Crystal record: RuCuAl2 (P4mm)

RuCuAl2 was derived from RuNiAl2 (P4mm; itself made from RuAl by substitution) by replacing Ni by Cu.

Method
The geometry is from PBE (GPAW, 650 eV cutoff) under symmetry constraints. Values from the machine-learned potential MACE-MPA-0, revTPSS (VASP) and PBEsol (VASP) follow a separate relaxation.

Computing times, on virtual CPUs of a shared server
Method | k-points | One run
PBE (GPAW) | 11×11×2 | 91 s on 8 CPUs
PBEsol (VASP) | 11×11×2 | not given
revTPSS (VASP) | 11×11×2 | not given
MACE-MPA-0 | n/a | under 1 s on 1 CPU
One run is the wall time to compute the 12-atom cell from scratch, at fixed geometry with those k-points, plus any analysis of its bands, orbitals and charges, which differs between methods.

The density of states is a broadened average over interpolated bands, and can be 20% or more from the value at the Fermi level itself.

Structure
data_RuCuAl2
_symmetry_space_group_name_H-M 'P4mm'
_symmetry_Int_Tables_number 99
_cell_length_a 3.057
_cell_length_b 3.057
_cell_length_c 17.397
_cell_angle_alpha 90
_cell_angle_beta 90
_cell_angle_gamma 90
loop_
_atom_site_label
_atom_site_fract_x
_atom_site_fract_y
_atom_site_fract_z
Al1 0 0 0.9995
Al2 0 0 0.1712
Al3 0 0 0.334
Al4 0 0 0.4965
Al5 0 0 0.6695
Al6 0 0 0.8294
Cu1 0.5 0.5 0.0829
Cu2 0.5 0.5 0.584
Cu3 0.5 0.5 0.9157
Ru1 0.5 0.5 0.2473
Ru2 0.5 0.5 0.4215
Ru3 0.5 0.5 0.7487

Properties
Property | PBE | MACE-MPA-0 | revTPSS | PBEsol
Formation energy (eV/atom) | −0.481 | −0.500 | n/a | −0.486
Volume per atom (Å³) | 13.55 | 13.42 | 13.09 | 13.11
Bulk modulus (GPa) | n/a | 152 | n/a | n/a
Density of states within 0.4 eV of E_F (states/eV per atom) | 0.33 | n/a | 0.32 | 0.33

It has no band gap in PBE.

Stability
At 0 K, MACE-MPA-0 finds no imaginary vibration in a supercell of 48 atoms.